Relaxed structures: Mn3FeNi2

In Mn3FeNi2, a fraction x of the Fe atoms was replaced by Co. Every composition used one cell of 12 atoms with 2 of these sites, and the atoms and the lattice relaxed.

Mn3FeNi2 (P4/mmm), spin-polarized, relaxed in r2SCAN:
{"group": "P4/mmm", "cell": {"a": 2.889, "c": 8.75}, "sites": [["Fe", "1d", 0.5, 0.5, 0.5], ["Mn", "1a", 0, 0, 0], ["Mn", "2g", 0, 0, 0.3383], ["Ni", "2h", 0.5, 0.5, 0.1679]]}

Mn3FeNi2 (P4/mmm), spin-polarized, relaxed in HSE06 (doubtful):
{"group": "P4/mmm", "cell": {"a": 2.896, "c": 9.659}, "sites": [["Fe", "1d", 0.5, 0.5, 0.5], ["Mn", "1a", 0, 0, 0], ["Mn", "2g", 0, 0, 0.3139], ["Ni", "2h", 0.5, 0.5, 0.156]]}

Mn6FeCoNi4 (I4/mmm), spin-polarized, relaxed in r2SCAN:
{"group": "I4/mmm", "cell": {"a": 4.097, "c": 17.409}, "sites": [["Co", "2b", 0, 0, 0.5], ["Fe", "2a", 0, 0, 0], ["Mn", "4d", 0, 0.5, 0.25], ["Mn", "8g", 0, 0.5, 0.0806], ["Ni", "4e", 0, 0, 0.166], ["Ni", "4e", 0, 0, 0.3337]]}

Mn3CoNi2 (P4/mmm), spin-polarized, relaxed in PBEsol:
{"group": "P4/mmm", "cell": {"a": 2.869, "c": 8.488}, "sites": [["Co", "1d", 0.5, 0.5, 0.5], ["Mn", "1a", 0, 0, 0], ["Mn", "2g", 0, 0, 0.3368], ["Ni", "2h", 0.5, 0.5, 0.1676]]}

Mn3CoNi2 (P4/mmm), spin-polarized, relaxed in r2SCAN:
{"group": "P4/mmm", "cell": {"a": 2.894, "c": 8.708}, "sites": [["Co", "1d", 0.5, 0.5, 0.5], ["Mn", "1a", 0, 0, 0], ["Mn", "2g", 0, 0, 0.3389], ["Ni", "2h", 0.5, 0.5, 0.1669]]}

Mn3CoNi2 (P4/mmm), spin-polarized, relaxed in HSE06:
{"group": "P4/mmm", "cell": {"a": 2.932, "c": 8.8}, "sites": [["Co", "1d", 0.5, 0.5, 0.5], ["Mn", "1a", 0, 0, 0], ["Mn", "2g", 0, 0, 0.3387], ["Ni", "2h", 0.5, 0.5, 0.1658]]}
